Relaxed structures: Eu2SiS4

One point defect at a time was put into Eu2SiS4: Si-on-S antisite (site 1 of 3); Eu vacancy (site 1 of 2). The perfect cell has 28 atoms. Its lattice was held, and the atoms relaxed.

Eu2SiS4 (P21/m), spin-polarized, relaxed in PBEsol:
{"group": "P2_1/m", "cell": {"a": 6.445, "b": 6.428, "c": 7.9, "beta": 108.03}, "sites": [["Eu", "2e", 0.2221, 0.25, 0.0536], ["Eu", "2e", 0.2662, 0.25, 0.5675], ["S", "2e", 0.3983, 0.75, 0.0766], ["S", "2e", 0.4154, 0.75, 0.6239], ["S", "4f", 0.0035, 0.0043, 0.7403], ["Si", "2e", 0.2243, 0.75, 0.8004]]}

Eu2SiS4 (P21/m), spin-polarized, relaxed in r2SCAN:
{"group": "P2_1/m", "cell": {"a": 6.545, "b": 6.584, "c": 8.09, "beta": 108.1}, "sites": [["Eu", "2e", 0.2175, 0.75, 0.0503], ["Eu", "2e", 0.2714, 0.75, 0.5693], ["S", "2e", 0.3933, 0.25, 0.0684], ["S", "2e", 0.4178, 0.25, 0.6314], ["S", "4f", 0.0091, 0.0003, 0.7392], ["Si", "2e", 0.2239, 0.25, 0.7988]]}

A neutral Si-on-S antisite (site 1 of 3) in Eu2SiS4 (P21/m), 28-atom cell, spin-polarized, relaxed in PBEsol:
28
Lattice="3.9375 0 7.5445 -6.4446 6.4277 -0.0531 -6.4446 -6.4277 -0.0531" pbc="T T T"
Eu -5.183 1.607 0.335
Eu -5.01 -4.821 0.443
S -10.473 -1.603 0.496
S -4.028 -1.611 0.549
Si -8.432 1.607 1.437
Si -1.991 1.607 1.464
S -7.042 -0.032 1.81
S -7.042 3.245 1.81
S -7.155 -3.189 1.872
S -0.711 -0.025 1.925
S -3.663 1.607 2.769
Si -3.587 -4.821 3.069
Eu -2.783 -1.779 3.21
Eu -9.228 -1.434 3.157
Eu -6.261 1.607 4.151
Eu 0.213 1.607 4.25
S -5.339 -1.592 4.646
S -5.339 4.806 4.646
S -8.276 0.038 5.546
S -1.852 -0.005 5.537
S -1.852 3.219 5.537
S -1.831 -3.252 5.599
Si -6.993 -1.6 5.971
Si -0.548 -1.614 6.024
S -4.833 1.607 6.817
S 1.517 1.607 6.927
Eu -3.803 -1.602 7.069
Eu -3.803 4.816 7.069

A neutral Si-on-S antisite (site 1 of 3) in Eu2SiS4 (P21/m), 28-atom cell, spin-polarized, relaxed in r2SCAN:
28
Lattice="3.9836 0 7.7148 -6.5452 6.5843 -0.0413 -6.5452 -6.5843 -0.0413" pbc="T T T"
Eu -5.275 1.646 0.343
Eu -5.131 -4.938 0.42
S -4.113 -1.662 0.506
S -10.658 -1.63 0.465
Si -8.549 1.646 1.502
Si -2.02 1.646 1.501
S -7.307 -3.295 1.927
S -7.193 -0.002 1.896
S -7.193 3.294 1.896
S -0.762 0.003 1.968
S -3.704 1.646 2.789
Si -3.677 -4.938 3.064
Eu -9.416 -1.493 3.235
Eu -2.871 -1.799 3.277
Eu -6.281 1.646 4.299
Eu 0.218 1.646 4.353
S -5.435 -1.593 4.824
S -5.435 4.885 4.824
S -1.838 -3.308 5.721
S -8.383 0.016 5.68
S -1.843 -0.036 5.673
S -1.843 3.328 5.673
Si -7.114 -1.626 6.111
Si -0.569 -1.666 6.152
S -4.91 1.646 7.074
S 1.528 1.646 7.144
Eu -3.86 -1.631 7.268
Eu -3.86 4.923 7.268

A neutral Eu vacancy (site 1 of 2) in Eu2SiS4 (P21/m), 28-atom cell, spin-polarized, relaxed in PBEsol:
27
Lattice="3.9375 0 7.5445 -6.4446 6.4277 -0.0531 -6.4446 -6.4277 -0.0531" pbc="T T T"
Eu -5.206 1.607 0.298
S -10.455 -1.845 0.468
S -4.011 -1.368 0.521
Si -8.446 1.607 1.38
Si -1.989 1.607 1.485
S -7.135 -0.017 1.89
S -7.135 3.231 1.89
S -7.243 -3.161 1.971
S -0.798 -0.053 2.024
S -3.732 1.607 2.741
S -3.61 -4.821 2.792
Eu -2.819 -1.718 3.236
Eu -9.264 -1.496 3.183
Eu 0.302 1.607 4.16
Eu -6.181 1.607 4.31
S -5.289 -1.606 4.68
S -5.289 4.82 4.68
S -8.248 0.022 5.514
S -1.831 0.013 5.501
S -1.831 3.201 5.501
S -1.804 -3.236 5.567
Si -6.995 -1.608 5.966
Si -0.55 -1.606 6.019
S -4.667 1.607 6.836
S 1.552 1.607 6.933
Eu -3.752 -1.708 7.115
Eu -3.752 4.921 7.115

A neutral Eu vacancy (site 1 of 2) in Eu2SiS4 (P21/m), 28-atom cell, spin-polarized, relaxed in r2SCAN:
27
Lattice="3.9836 0 7.7148 -6.5452 6.5843 -0.0413 -6.5452 -6.5843 -0.0413" pbc="T T T"
Eu -5.302 1.646 0.298
S -10.623 -1.866 0.444
S -4.077 -1.426 0.485
Si -8.59 1.646 1.409
Si -2.048 1.646 1.56
S -7.294 0.008 1.924
S -7.294 3.284 1.924
S -7.418 -3.269 2.063
S -0.873 -0.023 2.105
S -3.669 -4.938 2.796
S -3.82 1.646 2.766
Eu -2.886 -1.789 3.306
Eu -9.431 -1.503 3.265
Eu 0.315 1.646 4.257
Eu -6.267 1.646 4.447
S -5.372 -1.714 4.853
S -5.372 5.006 4.853
S -8.324 -0.02 5.638
S -1.846 -0.011 5.646
S -1.846 3.304 5.646
S -1.778 -3.272 5.679
Si -7.1 -1.671 6.109
Si -0.555 -1.621 6.15
S -4.776 1.646 7.042
S 1.574 1.646 7.176
Eu -3.797 -1.813 7.316
Eu -3.797 5.105 7.316
